Relaxed structures: IrO2

In IrO2, one Ir atom in 8 was replaced by Cd or Pb. All runs used one cell of 24 atoms, in which the atoms and the lattice relaxed.

Cd substituting for Ir in IrO2 (P42/mnm), 1 in 8, relaxed in r2SCAN:
{"group": "Immm", "cell": {"a": 6.373, "b": 6.438, "c": 12.786}, "sites": [["Cd", "2a", 0, 0, 0], ["Ir", "2c", 0, 0, 0.5], ["Ir", "4i", 0, 0, 0.2534], ["Ir", "4j", 0, 0.5, 0.1229], ["Ir", "4j", 0, 0.5, 0.3712], ["O", "4g", 0, 0.323, 0], ["O", "4h", 0, 0.3111, 0.5], ["O", "8l", 0, 0.309, 0.2497], ["O", "8m", 0.1935, 0, 0.3761], ["O", "8m", 0.2008, 0, 0.1374]]}

Cd substituting for Ir in IrO2 (P42/mnm), 1 in 8, relaxed in PBEsol:
{"group": "Immm", "cell": {"a": 6.354, "b": 6.411, "c": 12.761}, "sites": [["Cd", "2a", 0, 0, 0], ["Ir", "2c", 0, 0, 0.5], ["Ir", "4i", 0, 0, 0.2535], ["Ir", "4j", 0, 0.5, 0.1231], ["Ir", "4j", 0, 0.5, 0.3713], ["O", "4g", 0, 0.3232, 0], ["O", "4h", 0, 0.3112, 0.5], ["O", "8l", 0, 0.3092, 0.2497], ["O", "8m", 0.1931, 0, 0.3762], ["O", "8m", 0.2, 0, 0.1372]]}

Cd substituting for Ir in IrO2 (P42/mnm), 1 in 8, relaxed in HSE06:
{"group": "Immm", "cell": {"a": 6.318, "b": 6.464, "c": 12.696}, "sites": [["Cd", "2a", 0, 0, 0], ["Ir", "2c", 0, 0, 0.5], ["Ir", "4i", 0, 0, 0.2536], ["Ir", "4j", 0, 0.5, 0.1226], ["Ir", "4j", 0, 0.5, 0.3703], ["O", "4g", 0, 0.3234, 0], ["O", "4h", 0, 0.3115, 0.5], ["O", "8l", 0, 0.3096, 0.2497], ["O", "8m", 0.1956, 0, 0.3765], ["O", "8m", 0.2035, 0, 0.1375]]}

Pb substituting for Ir in IrO2 (P42/mnm), 1 in 8, relaxed in r2SCAN:
{"group": "Immm", "cell": {"a": 6.416, "b": 6.437, "c": 12.806}, "sites": [["Ir", "2c", 0, 0, 0.5], ["Ir", "4i", 0, 0, 0.2542], ["Ir", "4j", 0, 0.5, 0.126], ["Ir", "4j", 0, 0.5, 0.3726], ["O", "4g", 0, 0.3232, 0], ["O", "4h", 0, 0.3102, 0.5], ["O", "8l", 0, 0.3083, 0.2511], ["O", "8m", 0.1931, 0, 0.3764], ["O", "8m", 0.1968, 0, 0.1353], ["Pb", "2a", 0, 0, 0]]}

Pb substituting for Ir in IrO2 (P42/mnm), 1 in 8, relaxed in PBEsol:
{"group": "Immm", "cell": {"a": 6.393, "b": 6.421, "c": 12.789}, "sites": [["Ir", "2c", 0, 0, 0.5], ["Ir", "4i", 0, 0, 0.2544], ["Ir", "4j", 0, 0.5, 0.126], ["Ir", "4j", 0, 0.5, 0.3725], ["O", "4g", 0, 0.3249, 0], ["O", "4h", 0, 0.3107, 0.5], ["O", "8l", 0, 0.3086, 0.2511], ["O", "8m", 0.1929, 0, 0.3765], ["O", "8m", 0.1971, 0, 0.1364], ["Pb", "2a", 0, 0, 0]]}

Pb substituting for Ir in IrO2 (P42/mnm), 1 in 8, relaxed in HSE06:
{"group": "Immm", "cell": {"a": 6.394, "b": 6.409, "c": 12.688}, "sites": [["Ir", "2c", 0, 0, 0.5], ["Ir", "4i", 0, 0, 0.2542], ["Ir", "4j", 0, 0.5, 0.1261], ["Ir", "4j", 0, 0.5, 0.3729], ["O", "4g", 0, 0.3221, 0], ["O", "4h", 0, 0.3096, 0.5], ["O", "8l", 0, 0.3077, 0.2514], ["O", "8m", 0.1946, 0, 0.3764], ["O", "8m", 0.1961, 0, 0.1346], ["Pb", "2a", 0, 0, 0]]}
